Relaxed structures: Zr4MoC5

A uniaxial stress strained Zr4MoC5 along [0001]. Positive strain is tensile. Indices refer to the conventional cell of the ordered crystal (R-3m). On the cubic axes of the simpler crystal in which Zr and Mo aren't told apart, [0001] is of the type <111>. The atoms and the rest of the lattice relaxed, so that the only stress is the imposed one.

Zr4MoC5 (R-3m), relaxed in r2SCAN (VASP):
{"group": "R-3m", "cell": {"a": 3.278, "c": 40.132}, "sites": [["C", "3a", 0, 0, 0], ["C", "6c", 0, 0, 0.1964], ["C", "6c", 0, 0, 0.4019], ["Mo", "3b", 0, 0, 0.5], ["Zr", "6c", 0, 0, 0.1025], ["Zr", "6c", 0, 0, 0.2992]]}

Zr4MoC5 (R-3m), relaxed in PBEsol (VASP):
{"group": "R-3m", "cell": {"a": 3.251, "c": 39.804}, "sites": [["C", "3a", 0, 0, 0], ["C", "6c", 0, 0, 0.1962], ["C", "6c", 0, 0, 0.4019], ["Mo", "3b", 0, 0, 0.5], ["Zr", "6c", 0, 0, 0.1026], ["Zr", "6c", 0, 0, 0.2992]]}

Zr4MoC5 (R-3m), +0.8% uniaxial strain along [0001], relaxed in r2SCAN (VASP):
{"group": "R-3m", "cell": {"a": 3.272, "c": 40.453}, "sites": [["C", "3a", 0, 0, 0], ["C", "6c", 0, 0, 0.1965], ["C", "6c", 0, 0, 0.4019], ["Mo", "3b", 0, 0, 0.5], ["Zr", "6c", 0, 0, 0.1025], ["Zr", "6c", 0, 0, 0.2992]]}

Zr4MoC5 (R-3m), +0.8% uniaxial strain along [0001], relaxed in PBEsol (VASP):
{"group": "R-3m", "cell": {"a": 3.244, "c": 40.122}, "sites": [["C", "3a", 0, 0, 0], ["C", "6c", 0, 0, 0.1963], ["C", "6c", 0, 0, 0.4019], ["Mo", "3b", 0, 0, 0.5], ["Zr", "6c", 0, 0, 0.1025], ["Zr", "6c", 0, 0, 0.2992]]}

Zr4MoC5 (R-3m), +1.6% uniaxial strain along [0001], relaxed in r2SCAN (VASP):
{"group": "R-3m", "cell": {"a": 3.266, "c": 40.774}, "sites": [["C", "3a", 0, 0, 0], ["C", "6c", 0, 0, 0.1965], ["C", "6c", 0, 0, 0.4019], ["Mo", "3b", 0, 0, 0.5], ["Zr", "6c", 0, 0, 0.1024], ["Zr", "6c", 0, 0, 0.2993]]}

Zr4MoC5 (R-3m), +1.6% uniaxial strain along [0001], relaxed in PBEsol (VASP):
{"group": "R-3m", "cell": {"a": 3.238, "c": 40.441}, "sites": [["C", "3a", 0, 0, 0], ["C", "6c", 0, 0, 0.1964], ["C", "6c", 0, 0, 0.4019], ["Mo", "3b", 0, 0, 0.5], ["Zr", "6c", 0, 0, 0.1024], ["Zr", "6c", 0, 0, 0.2992]]}

Zr4MoC5 (R-3m), +2.4% uniaxial strain along [0001], relaxed in r2SCAN (VASP):
{"group": "R-3m", "cell": {"a": 3.261, "c": 41.096}, "sites": [["C", "3a", 0, 0, 0], ["C", "6c", 0, 0, 0.1965], ["C", "6c", 0, 0, 0.4019], ["Mo", "3b", 0, 0, 0.5], ["Zr", "6c", 0, 0, 0.1023], ["Zr", "6c", 0, 0, 0.2993]]}

Zr4MoC5 (R-3m), +2.4% uniaxial strain along [0001], relaxed in PBEsol (VASP):
{"group": "R-3m", "cell": {"a": 3.232, "c": 40.759}, "sites": [["C", "3a", 0, 0, 0], ["C", "6c", 0, 0, 0.1964], ["C", "6c", 0, 0, 0.4019], ["Mo", "3b", 0, 0, 0.5], ["Zr", "6c", 0, 0, 0.1023], ["Zr", "6c", 0, 0, 0.2993]]}

Zr4MoC5 (R-3m), +2.4% uniaxial strain along [0001], other dimensions held, relaxed in r2SCAN (VASP):
{"group": "R-3m", "cell": {"a": 3.278, "c": 41.096}, "sites": [["C", "3a", 0, 0, 0], ["C", "6c", 0, 0, 0.1965], ["C", "6c", 0, 0, 0.4019], ["Mo", "3b", 0, 0, 0.5], ["Zr", "6c", 0, 0, 0.1023], ["Zr", "6c", 0, 0, 0.2993]]}

Zr4MoC5 (R-3m), +2.4% uniaxial strain along [0001], other dimensions held, relaxed in PBEsol (VASP):
{"group": "R-3m", "cell": {"a": 3.251, "c": 40.759}, "sites": [["C", "3a", 0, 0, 0], ["C", "6c", 0, 0, 0.1964], ["C", "6c", 0, 0, 0.402], ["Mo", "3b", 0, 0, 0.5], ["Zr", "6c", 0, 0, 0.1024], ["Zr", "6c", 0, 0, 0.2993]]}
